Relaxed structures: YPdAu4

The crystal structure of YPdAu4 was changed from R3m to Cmcm or F-43m. The composition was held, and the atoms and the lattice relaxed within each structure's symmetry.

YPdAu4 (R3m), relaxed in PBEsol (our DFT code):
{"group": "R3m", "cell": {"a": 5.387, "c": 13.2}, "sites": [["Au", "3a", 0, 0, 0.7463], ["Au", "9b", 0.1671, 0.3341, 0.2055], ["Pd", "3a", 0, 0, 0.3727], ["Y", "3a", 0, 0, 0.9994]]}

YPdAu4 (R3m), relaxed in SG4 (VASP):
{"group": "R3m", "cell": {"a": 5.381, "c": 13.187}, "sites": [["Au", "3a", 0, 0, 0.7464], ["Au", "9b", 0.1671, 0.3342, 0.2055], ["Pd", "3a", 0, 0, 0.3727], ["Y", "3a", 0, 0, 0.9992]]}

YPdAu4 (R3m), relaxed in HSE06 (our DFT code):
{"group": "R3m", "cell": {"a": 5.438, "c": 13.367}, "sites": [["Au", "3a", 0, 0, 0.253], ["Au", "9b", 0.0009, 0.5004, 0.128], ["Pd", "3a", 0, 0, 0.6277], ["Y", "3a", 0, 0, 0.0004]]}

YPdAu4 (R3m), relaxed in HISS (our DFT code):
{"group": "R3m", "cell": {"a": 5.43, "c": 13.378}, "sites": [["Au", "3a", 0, 0, 0.7474], ["Au", "9b", 0.1671, 0.3342, 0.2053], ["Pd", "3a", 0, 0, 0.3722], ["Y", "3a", 0, 0, 0.9996]]}

YPdAu4 (Cmcm), relaxed in PBEsol (our DFT code):
{"group": "Cmcm", "cell": {"a": 5.545, "b": 16.363, "c": 4.762}, "sites": [["Au", "8g", 0.2419, 0.4581, 0.75], ["Au", "8g", 0.2479, 0.2916, 0.75], ["Pd", "4c", 0, 0.3731, 0.25], ["Y", "4c", 0, 0.1224, 0.75]]}

YPdAu4 (Cmcm), relaxed in SG4 (VASP):
{"group": "Cmcm", "cell": {"a": 5.545, "b": 16.331, "c": 4.754}, "sites": [["Au", "8g", 0.2417, 0.4581, 0.75], ["Au", "8g", 0.2479, 0.2916, 0.75], ["Pd", "4c", 0, 0.3733, 0.25], ["Y", "4c", 0, 0.1224, 0.75]]}

YPdAu4 (Cmcm), relaxed in HSE06 (our DFT code):
{"group": "Cmcm", "cell": {"a": 5.565, "b": 16.616, "c": 4.828}, "sites": [["Au", "8g", 0.2427, 0.4581, 0.75], ["Au", "8g", 0.2483, 0.2918, 0.75], ["Pd", "4c", 0, 0.3722, 0.25], ["Y", "4c", 0, 0.1226, 0.75]]}

YPdAu4 (Cmcm), relaxed in HISS (our DFT code):
{"group": "Cmcm", "cell": {"a": 5.547, "b": 16.624, "c": 4.831}, "sites": [["Au", "8g", 0.2428, 0.4581, 0.75], ["Au", "8g", 0.2484, 0.2919, 0.75], ["Pd", "4c", 0, 0.3722, 0.25], ["Y", "4c", 0, 0.1227, 0.75]]}

YPdAu4 (F-43m), relaxed in PBEsol (our DFT code):
{"group": "F-43m", "cell": {"a": 7.64}, "sites": [["Au", "16e", 0.1245, 0.1245, 0.6245], ["Pd", "4c", 0.25, 0.25, 0.25], ["Y", "4a", 0, 0, 0]]}

YPdAu4 (F-43m), relaxed in SG4 (VASP):
{"group": "F-43m", "cell": {"a": 7.632}, "sites": [["Au", "16e", 0.1245, 0.1245, 0.6245], ["Pd", "4c", 0.25, 0.25, 0.25], ["Y", "4a", 0, 0, 0]]}

YPdAu4 (F-43m), relaxed in HSE06 (our DFT code):
{"group": "F-43m", "cell": {"a": 7.719}, "sites": [["Au", "16e", 0.1245, 0.1245, 0.6245], ["Pd", "4c", 0.25, 0.25, 0.25], ["Y", "4a", 0, 0, 0]]}

YPdAu4 (F-43m), relaxed in HISS (our DFT code):
{"group": "F-43m", "cell": {"a": 7.713}, "sites": [["Au", "16e", 0.1245, 0.1245, 0.6245], ["Pd", "4c", 0.25, 0.25, 0.25], ["Y", "4a", 0, 0, 0]]}
